Ni3SSe2 (P3m1)

This crystal was built from Cu3SSe2 (P3m1; itself made from CuSe by substitution) by replacing Cu by Ni.

Method
VASP relaxed the cell in PBE, with PBE PAW potentials (S, Ni, Se), a 500 eV cutoff, Gaussian smearing of 0.1 eV. A copy was also relaxed with the machine-learned potential SevenNet-l3i5.

Computing times, on virtual CPUs of a shared server
Method | k-points | One run
PBE (VASP) | 9×9×2 | 1.9 min on 4 CPUs
r2SCAN (VASP) | 9×9×2 | 8.2 min on 8 CPUs
SevenNet-l3i5 | n/a | under 1 s on 1 CPU
One run is the wall time to compute the 12-atom cell from scratch, at fixed geometry with those k-points, plus any analysis of its bands, orbitals and charges, which differs between methods.

The density of states is a broadened average over interpolated bands, and can be 20% or more from the value at the Fermi level itself. The properties listed below are for a state with no moment on Ni. The formation energy's elemental references include the S8 molecule.

Structure
The crystal is trigonal (P3m1). Its primitive cell in fractional coordinates:
a, b, c = 3.658, 3.658, 18.038 Å; α, β, γ = 90°, 90°, 120°
S 0.3333 0.6667 0.2468
S 0 0 0.5703
Ni 0.6667 0.3333 0.2901
Ni 0.3333 0.6667 0.7881
Ni 0.6667 0.3333 0.5969
Ni 0.3333 0.6667 0.1248
Ni 0.3333 0.6667 0.372
Ni 0.6667 0.3333 0.867
Se 0.6667 0.3333 0.7315
Se 0 0 0.0769
Se 0 0 0.4215
Se 0 0 0.914

Stability
At 0 K, SevenNet-l3i5 finds no imaginary vibration in a supercell of 48 atoms.

Properties
Property | PBE | SevenNet-l3i5
Formation energy (eV/atom) | −0.231 | −0.280
Volume per atom (Å³) | 17.42 | 16.98
Bulk modulus (GPa) | n/a | 70
Density of states within 0.4 eV of E_F (states/eV per atom) | 0.81 | n/a

It has no band gap in PBE, and the states at the Fermi level are mainly Ni d.